Relaxed structures: SrCa3O4

In SrCa3O4, every Ca atom was replaced by Zn or Cd. Each began in the structure of SrCa3O4, and the atoms and the lattice relaxed within its symmetry.

SrCa3O4 (R-3m), relaxed in PBEsol (VASP):
{"group": "R-3m", "cell": {"a": 3.439, "c": 33.766}, "sites": [["Ca", "3a", 0, 0, 0], ["Ca", "6c", 0, 0, 0.2525], ["O", "6c", 0, 0, 0.1212], ["O", "6c", 0, 0, 0.3737], ["Sr", "3b", 0, 0, 0.5]]}

SrCd3O4 (R-3m), relaxed in PBEsol (VASP):
{"group": "R-3m", "cell": {"a": 3.434, "c": 32.563}, "sites": [["Cd", "3a", 0, 0, 0], ["Cd", "6c", 0, 0, 0.2528], ["O", "6c", 0, 0, 0.1213], ["O", "6c", 0, 0, 0.3737], ["Sr", "3b", 0, 0, 0.5]]}

SrCd3O4 (R-3m), held on the lattice of SrCa3O4, relaxed in PBEsol (VASP):
{"group": "R-3m", "cell": {"a": 3.439, "c": 33.767}, "sites": [["Cd", "3a", 0, 0, 0], ["Cd", "6c", 0, 0, 0.2526], ["O", "6c", 0, 0, 0.1216], ["O", "6c", 0, 0, 0.3738], ["Sr", "3b", 0, 0, 0.5]]}
